Relaxed structures: SrWO4

In SrWO4, one W atom in 10 was replaced by Sc or Te. All runs used one cell of 60 atoms, in which the atoms and the lattice relaxed.

SrWO4 (I41/a), relaxed in HSEsol:
{"group": "I4_1/a", "origin": 2, "cell": {"a": 5.387, "c": 11.769}, "sites": [["O", "16f", 0.1429, 0.0159, 0.7082], ["Sr", "4a", 0, 0.25, 0.125], ["W", "4b", 0, 0.25, 0.625]]}

Sc substituting for W in SrWO4 (I41/a), 1 in 10, spin-polarized, relaxed in HSE06:
60
Lattice="-2.7667 -8.2105 6.0199 8.1542 -2.7434 5.9437 -8.2155 2.7006 6.0086" pbc="T T T"
O 1.258 -0.918 2.024
Sr -0.089 -2.835 3.07
W -2.727 -0.02 3.082
O -1.994 -1.348 4.025
O 0.838 -1.287 4.966
O -0.745 -4.333 5.127
O -4.659 -1.173 5.15
O -6.218 1.304 5.099
Sr 8.098 -2.754 5.947
W -0.013 -0.067 5.944
Sr -2.775 -2.871 5.975
Sr 2.741 -2.746 5.999
W -5.514 0.039 6.111
W 0.036 -5.564 6.155
O -4.322 -4.863 6.821
O -1.307 -0.844 6.897
O -1.374 -6.3 6.976
O 1.225 -4.531 7.032
O -6.843 -0.741 6.978
O -4.428 0.912 7.278
O 1.221 -7.091 7.711
O -4.253 -2.03 7.94
O -1.353 -3.533 7.998
O 4.14 -3.469 8.032
O -6.834 -3.443 8.048
O 1.24 -1.939 7.99
O -4.237 -7.52 8.074
Sc 0.273 -8.317 8.758
Sr -2.823 -5.518 8.929
Sr 2.664 -5.45 8.922
W -0.017 -2.792 8.92
Sr -2.696 -0.184 8.917
W -5.517 -2.727 8.989
O -0.836 -6.905 9.838
O 4.616 -6.987 9.905
O -4.755 -4.023 9.938
O 0.735 -4.033 9.943
O -0.776 -1.553 9.941
O -6.194 -1.39 9.943
O -6.239 -6.929 10.065
O 1.241 -9.4 10.275
O 3.361 -9.546 10.848
O -3.504 -7.02 10.943
O 1.848 -6.81 10.964
O -2.055 -4.112 10.979
O -7.438 -3.991 10.998
O -3.507 -1.513 10.958
W 2.48 -8.244 11.805
Sr -0.111 -5.486 11.942
W -2.782 -2.806 11.941
Sr -5.519 -5.403 11.989
O -1.54 -7.468 12.942
O -4.07 -3.507 12.94
O -1.512 -2.075 12.933
O 1.313 -8.904 12.961
O -4.132 -6.301 13.929
O -1.556 -4.814 13.996
W -2.857 -5.574 14.938
Sr -0.087 -8.201 14.992
O -2.146 -6.879 15.906

Sc substituting for W in SrWO4 (I41/a), 1 in 10, spin-polarized, relaxed in PBEsol:
60
Lattice="-2.7256 -8.1392 5.9414 8.0934 -2.7321 5.8768 -8.1357 2.676 5.9093" pbc="T T T"
O 1.303 -0.951 1.968
Sr -0.06 -2.785 3.017
W -2.7 -0.026 3.053
O -1.934 -1.345 4.005
O 0.901 -1.278 4.862
O -0.725 -4.253 5.035
O -4.588 -1.161 5.039
O -6.147 1.314 4.997
W 0.008 -0.072 5.843
Sr -2.739 -2.861 5.893
Sr 2.748 -2.72 5.925
W -5.432 0.057 6.027
W 0.024 -5.497 6.096
O -4.259 -4.816 6.723
O -1.434 -6.237 6.828
O -1.256 -0.891 6.816
O -6.761 -0.753 6.899
O 1.168 -4.428 7.043
O -4.285 0.925 7.156
O 1.087 -6.971 7.615
O -4.201 -1.988 7.8
O 1.278 -1.877 7.841
O -4.183 -7.447 7.943
O -1.354 -3.547 7.871
O 4.114 -3.49 7.925
O -6.781 -3.422 7.916
Sc 0.24 -8.326 8.721
Sr -2.77 -5.498 8.803
Sr 2.653 -5.394 8.846
W 0.024 -2.793 8.75
Sr -2.635 -0.199 8.794
W -5.456 -2.706 8.866
O -0.825 -6.906 9.678
O 4.553 -6.923 9.798
O -4.676 -4.013 9.809
O 0.78 -3.99 9.841
O -0.744 -1.563 9.792
O -6.138 -1.368 9.833
O -6.198 -6.85 9.942
O 1.322 -9.339 10.175
O 3.474 -9.483 10.705
O -3.504 -6.962 10.771
O 1.823 -6.743 10.817
O -2.02 -4.117 10.821
O -7.317 -3.932 10.838
O -3.479 -1.515 10.784
W 2.474 -8.201 11.629
Sr -5.462 -5.379 11.819
Sr -0.1 -5.449 11.754
W -2.759 -2.809 11.787
Sr -0.068 -0.116 11.815
O 1.331 -8.863 12.825
O -1.496 -7.365 12.771
O -4.067 -3.513 12.788
O -1.483 -2.062 12.779
O -4.091 -6.288 13.711
O -1.532 -4.746 13.773
W -2.818 -5.537 14.728
Sr -0.054 -8.126 14.793
O -2.065 -6.832 15.699

Sc substituting for W in SrWO4 (I41/a), 1 in 10, spin-polarized, relaxed in r2SCAN:
60
Lattice="-2.7442 -8.1834 5.9832 8.1358 -2.7411 5.9204 -8.1831 2.6992 5.9664" pbc="T T T"
O 1.276 -0.939 1.997
Sr -0.08 -2.822 3.049
W -2.717 -0.021 3.065
O -1.965 -1.343 4.015
O 0.877 -1.26 4.908
O -6.194 1.312 5.047
O -0.741 -4.299 5.084
O -4.627 -1.176 5.087
Sr -2.759 -2.866 5.939
Sr 8.09 -2.769 5.931
W -0.002 -0.059 5.903
Sr 2.749 -2.731 5.964
W 0.038 -5.536 6.126
W -5.477 0.045 6.06
O -4.287 -4.839 6.785
O -1.389 -6.279 6.921
O -1.28 -0.87 6.861
O -6.805 -0.739 6.943
O 1.213 -4.488 7.028
O -4.368 0.918 7.216
O 1.179 -7.05 7.678
O -1.345 -3.539 7.947
O -4.23 -2.01 7.878
O 1.26 -1.908 7.927
O -4.207 -7.486 8.014
O 4.139 -3.484 7.98
O -6.811 -3.435 7.99
Sc 0.272 -8.318 8.752
Sr -2.8 -5.501 8.878
Sr 2.671 -5.428 8.892
W 0.003 -2.785 8.856
W -5.491 -2.715 8.939
Sr -2.674 -0.185 8.863
O -0.835 -6.906 9.791
O 4.592 -6.969 9.864
O -4.716 -4.015 9.888
O 0.764 -4.011 9.905
O -0.764 -1.549 9.886
O -6.171 -1.371 9.895
O -6.226 -6.9 10.008
O 1.295 -9.374 10.232
O 3.433 -9.524 10.794
O -3.507 -6.984 10.876
O 1.85 -6.778 10.91
O -2.029 -4.104 10.909
O -7.379 -3.955 10.921
O -3.498 -1.506 10.888
W 2.493 -8.226 11.737
Sr -0.097 -5.466 11.869
Sr -5.496 -5.398 11.921
W -2.766 -2.8 11.879
O 1.336 -8.891 12.91
O -1.516 -7.419 12.874
O -4.058 -3.514 12.882
O -1.493 -2.06 12.874
O -4.107 -6.305 13.84
O -1.54 -4.779 13.901
Sr -0.061 -8.168 14.911
W -2.833 -5.558 14.851
O -2.096 -6.855 15.824

Sc substituting for W in SrWO4 (I41/a), 1 in 10, spin-polarized, relaxed in HSEsol:
60
Lattice="-2.7468 -8.0947 5.8988 8.072 -2.6925 5.8301 -8.1312 2.6601 5.896" pbc="T T T"
O 1.266 -0.932 1.981
Sr -0.088 -2.804 3.027
W -2.699 -0.027 3.039
O -1.95 -1.346 3.971
O 0.874 -1.23 4.844
O -0.745 -4.273 5.043
O -4.583 -1.159 5.013
O -6.155 1.297 4.991
W -0.012 -0.06 5.84
Sr -2.748 -2.857 5.859
Sr 2.721 -2.682 5.885
W -5.438 0.038 5.987
W 0.037 -5.491 6.089
O -4.283 -4.787 6.693
O -1.397 -6.247 6.833
O -1.273 -0.889 6.784
O -6.758 -0.737 6.86
O 1.154 -4.371 6.983
O -4.357 0.93 7.142
O 1.141 -6.915 7.528
O -1.361 -3.53 7.835
O -4.229 -1.97 7.758
O 1.241 -1.84 7.793
O -4.208 -7.41 7.903
O -6.781 -3.397 7.887
O 4.109 -3.436 7.863
Sc 0.268 -8.204 8.591
W 0.005 -2.765 8.689
Sr -2.658 -0.198 8.737
Sr -2.813 -5.45 8.753
Sr 2.641 -5.344 8.764
W -5.469 -2.678 8.821
O 4.521 -6.899 9.723
O -0.862 -6.84 9.669
O -0.764 -1.554 9.726
O -4.687 -3.965 9.757
O 0.762 -3.946 9.769
O -6.14 -1.347 9.775
O -6.216 -6.826 9.882
O 1.291 -9.244 10.076
O 3.364 -9.416 10.623
O -3.536 -6.933 10.72
O 1.804 -6.678 10.741
O -3.489 -1.493 10.734
O -2.036 -4.073 10.762
O -7.327 -3.891 10.777
W 2.442 -8.115 11.561
Sr -0.115 -5.386 11.709
Sr -5.479 -5.329 11.75
W -2.762 -2.775 11.721
Sr -0.113 -0.075 11.724
O 1.292 -8.771 12.724
O -1.549 -7.3 12.705
O -4.047 -3.478 12.719
O -1.494 -2.035 12.699
O -4.109 -6.249 13.631
O -1.561 -4.706 13.712
W -2.846 -5.501 14.635
Sr -0.092 -8.057 14.707
O -2.117 -6.784 15.604

Te substituting for W in SrWO4 (I41/a), 1 in 10, relaxed in HSE06:
{"group": "I-4", "cell": {"a": 12.186, "c": 11.99}, "sites": [["O", "8g", 0.0077, 0.6215, 0.3317], ["O", "8g", 0.0115, 0.1244, 0.4177], ["O", "8g", 0.021, 0.6921, 0.0815], ["O", "8g", 0.022, 0.1909, 0.6673], ["O", "8g", 0.0785, 0.1082, 0.1689], ["O", "8g", 0.0786, 0.6083, 0.5821], ["O", "8g", 0.0911, 0.6795, 0.8308], ["O", "8g", 0.0922, 0.178, 0.9184], ["O", "8g", 0.2082, 0.7215, 0.4182], ["O", "8g", 0.2088, 0.222, 0.332], ["Sr", "2a", 0, 0, 0], ["Sr", "2d", 0, 0.5, 0.75], ["Sr", "8g", 0.1002, 0.7999, 0.25], ["Sr", "8g", 0.1009, 0.3012, 0.5007], ["Te", "2b", 0, 0, 0.5], ["W", "2c", 0, 0.5, 0.25], ["W", "8g", 0.0999, 0.8006, 0.7486], ["W", "8g", 0.1003, 0.2998, 0.9996]]}

Te substituting for W in SrWO4 (I41/a), 1 in 10, relaxed in PBEsol:
{"group": "I-4", "cell": {"a": 12.095, "c": 11.83}, "sites": [["O", "8g", 0.0092, 0.623, 0.3335], ["O", "8g", 0.0159, 0.126, 0.4151], ["O", "8g", 0.0218, 0.6901, 0.0831], ["O", "8g", 0.0244, 0.1889, 0.665], ["O", "8g", 0.0771, 0.6105, 0.5842], ["O", "8g", 0.0772, 0.11, 0.1678], ["O", "8g", 0.0885, 0.6789, 0.832], ["O", "8g", 0.0907, 0.1761, 0.9169], ["O", "8g", 0.2099, 0.7232, 0.4165], ["O", "8g", 0.2115, 0.2237, 0.3343], ["Sr", "2a", 0, 0, 0], ["Sr", "2d", 0, 0.5, 0.75], ["Sr", "8g", 0.1, 0.7997, 0.25], ["Sr", "8g", 0.1015, 0.302, 0.5011], ["Te", "2b", 0, 0, 0.5], ["W", "2c", 0, 0.5, 0.25], ["W", "8g", 0.0996, 0.8009, 0.7474], ["W", "8g", 0.1008, 0.2997, 0.9993]]}

Te substituting for W in SrWO4 (I41/a), 1 in 10, relaxed in r2SCAN:
{"group": "I-4", "cell": {"a": 12.152, "c": 11.927}, "sites": [["O", "8g", 0.0089, 0.6222, 0.3327], ["O", "8g", 0.013, 0.1251, 0.4166], ["O", "8g", 0.0216, 0.6909, 0.0825], ["O", "8g", 0.0229, 0.1901, 0.6666], ["O", "8g", 0.0778, 0.1094, 0.168], ["O", "8g", 0.0779, 0.6095, 0.5829], ["O", "8g", 0.0899, 0.6788, 0.8317], ["O", "8g", 0.091, 0.1773, 0.9176], ["O", "8g", 0.2095, 0.7223, 0.4172], ["O", "8g", 0.2101, 0.2227, 0.333], ["Sr", "2a", 0, 0, 0], ["Sr", "2d", 0, 0.5, 0.75], ["Sr", "8g", 0.1002, 0.7999, 0.25], ["Sr", "8g", 0.101, 0.3014, 0.5008], ["Te", "2b", 0, 0, 0.5], ["W", "2c", 0, 0.5, 0.25], ["W", "8g", 0.0999, 0.8006, 0.7486], ["W", "8g", 0.1004, 0.2998, 0.9998]]}

Te substituting for W in SrWO4 (I41/a), 1 in 10, relaxed in HSEsol:
{"group": "I-4", "cell": {"a": 12.054, "c": 11.763}, "sites": [["O", "8g", 0.0096, 0.6223, 0.3332], ["O", "8g", 0.0146, 0.1248, 0.416], ["O", "8g", 0.0213, 0.6899, 0.0829], ["O", "8g", 0.0231, 0.1887, 0.6655], ["O", "8g", 0.0779, 0.6106, 0.5838], ["O", "8g", 0.0779, 0.1103, 0.1677], ["O", "8g", 0.0886, 0.6792, 0.832], ["O", "8g", 0.0903, 0.1771, 0.9171], ["O", "8g", 0.2101, 0.7224, 0.4169], ["O", "8g", 0.2112, 0.2228, 0.3337], ["Sr", "2a", 0, 0, 0], ["Sr", "2d", 0, 0.5, 0.75], ["Sr", "8g", 0.1, 0.7998, 0.2501], ["Sr", "8g", 0.1011, 0.3015, 0.5008], ["Te", "2b", 0, 0, 0.5], ["W", "2c", 0, 0.5, 0.25], ["W", "8g", 0.0998, 0.8007, 0.748], ["W", "8g", 0.1006, 0.2998, 0.9994]]}
